Relaxed structures: BeCd3S4

Biaxial strain was applied to BeCd3S4 in the (001) plane. Positive strain is tensile. The atoms and the rest of the lattice relaxed, so that the only stress is the imposed one.

BeCd3S4 (P-43m), relaxed in BLYP+D3(BJ) (our DFT code):
{"group": "P-43m", "cell": {"a": 5.585}, "sites": [["Be", "1a", 0, 0, 0], ["Cd", "3c", 0, 0.5, 0.5], ["S", "4e", 0.2191, 0.2191, 0.2191]]}

BeCd3S4 (P-43m), relaxed in r2SCAN+D3(BJ)-ATM (our DFT code):
{"group": "P-43m", "cell": {"a": 5.594}, "sites": [["Be", "1a", 0, 0, 0], ["Cd", "3c", 0, 0.5, 0.5], ["S", "4e", 0.2215, 0.2215, 0.2215]]}

BeCd3S4 (P-43m), -0.5% biaxial strain in the (001) plane, relaxed in r2SCAN (our DFT code):
{"group": "P-42m", "cell": {"a": 5.587, "c": 5.652}, "sites": [["Be", "1a", 0, 0, 0], ["Cd", "1d", 0.5, 0.5, 0], ["Cd", "2f", 0, 0.5, 0.5], ["S", "4n", 0.2215, 0.2215, 0.2217]]}

BeCd3S4 (P-43m), -0.5% biaxial strain in the (001) plane, relaxed in PBEsol (VASP):
{"group": "P-42m", "cell": {"a": 5.546, "c": 5.61}, "sites": [["Be", "1a", 0, 0, 0], ["Cd", "1d", 0.5, 0.5, 0], ["Cd", "2f", 0, 0.5, 0.5], ["S", "4n", 0.2213, 0.2213, 0.2216]]}

BeCd3S4 (P-43m), -0.5% biaxial strain in the (001) plane, relaxed in BLYP+D3(BJ) (our DFT code):
{"group": "P-42m", "cell": {"a": 5.558, "c": 5.623}, "sites": [["Be", "1a", 0, 0, 0], ["Cd", "1d", 0.5, 0.5, 0], ["Cd", "2f", 0, 0.5, 0.5], ["S", "4n", 0.219, 0.219, 0.2193]]}

BeCd3S4 (P-43m), +0.5% biaxial strain in the (001) plane, relaxed in r2SCAN (our DFT code):
{"group": "P-42m", "cell": {"a": 5.644, "c": 5.578}, "sites": [["Be", "1a", 0, 0, 0], ["Cd", "1d", 0.5, 0.5, 0], ["Cd", "2f", 0, 0.5, 0.5], ["S", "4n", 0.2217, 0.2217, 0.2215]]}

BeCd3S4 (P-43m), +0.5% biaxial strain in the (001) plane, relaxed in PBEsol (VASP):
{"group": "P-42m", "cell": {"a": 5.602, "c": 5.537}, "sites": [["Be", "1a", 0, 0, 0], ["Cd", "1d", 0.5, 0.5, 0], ["Cd", "2f", 0, 0.5, 0.5], ["S", "4n", 0.2216, 0.2216, 0.2213]]}

BeCd3S4 (P-43m), +0.5% biaxial strain in the (001) plane, relaxed in BLYP+D3(BJ) (our DFT code):
{"group": "P-42m", "cell": {"a": 5.613, "c": 5.548}, "sites": [["Be", "1a", 0, 0, 0], ["Cd", "1d", 0.5, 0.5, 0], ["Cd", "2f", 0, 0.5, 0.5], ["S", "4n", 0.2193, 0.2193, 0.219]]}

BeCd3S4 (P-43m), +1% biaxial strain in the (001) plane, relaxed in r2SCAN (our DFT code):
{"group": "P-42m", "cell": {"a": 5.672, "c": 5.541}, "sites": [["Be", "1a", 0, 0, 0], ["Cd", "1d", 0.5, 0.5, 0], ["Cd", "2f", 0, 0.5, 0.5], ["S", "4n", 0.2218, 0.2218, 0.2213]]}

BeCd3S4 (P-43m), +1% biaxial strain in the (001) plane, relaxed in PBEsol (VASP):
{"group": "P-42m", "cell": {"a": 5.63, "c": 5.499}, "sites": [["Be", "1a", 0, 0, 0], ["Cd", "1d", 0.5, 0.5, 0], ["Cd", "2f", 0, 0.5, 0.5], ["S", "4n", 0.2217, 0.2217, 0.2212]]}

BeCd3S4 (P-43m), +1% biaxial strain in the (001) plane, relaxed in BLYP+D3(BJ) (our DFT code):
{"group": "P-42m", "cell": {"a": 5.641, "c": 5.509}, "sites": [["Be", "1a", 0, 0, 0], ["Cd", "1d", 0.5, 0.5, 0], ["Cd", "2f", 0, 0.5, 0.5], ["S", "4n", 0.2194, 0.2194, 0.2189]]}

BeCd3S4 (P-43m), +1% biaxial strain in the (001) plane, relaxed in r2SCAN+D3(BJ)-ATM (our DFT code):
{"group": "P-42m", "cell": {"a": 5.65, "c": 5.518}, "sites": [["Be", "1a", 0, 0, 0], ["Cd", "1d", 0.5, 0.5, 0], ["Cd", "2f", 0, 0.5, 0.5], ["S", "4n", 0.2217, 0.2217, 0.2212]]}

BeCd3S4 (P-43m), +1% biaxial strain in the (001) plane, other dimensions held, relaxed in r2SCAN (our DFT code):
{"group": "P-42m", "cell": {"a": 5.672, "c": 5.615}, "sites": [["Be", "1a", 0, 0, 0], ["Cd", "1d", 0.5, 0.5, 0], ["Cd", "2f", 0, 0.5, 0.5], ["S", "4n", 0.2219, 0.2219, 0.2217]]}

BeCd3S4 (P-43m), +1% biaxial strain in the (001) plane, other dimensions held, relaxed in PBEsol (VASP):
{"group": "P-42m", "cell": {"a": 5.63, "c": 5.574}, "sites": [["Be", "1a", 0, 0, 0], ["Cd", "1d", 0.5, 0.5, 0], ["Cd", "2f", 0, 0.5, 0.5], ["S", "4n", 0.2218, 0.2218, 0.2216]]}

BeCd3S4 (P-43m), +1% biaxial strain in the (001) plane, other dimensions held, relaxed in BLYP+D3(BJ) (our DFT code):
{"group": "P-42m", "cell": {"a": 5.641, "c": 5.585}, "sites": [["Be", "1a", 0, 0, 0], ["Cd", "1d", 0.5, 0.5, 0], ["Cd", "2f", 0, 0.5, 0.5], ["S", "4n", 0.2194, 0.2194, 0.2191]]}
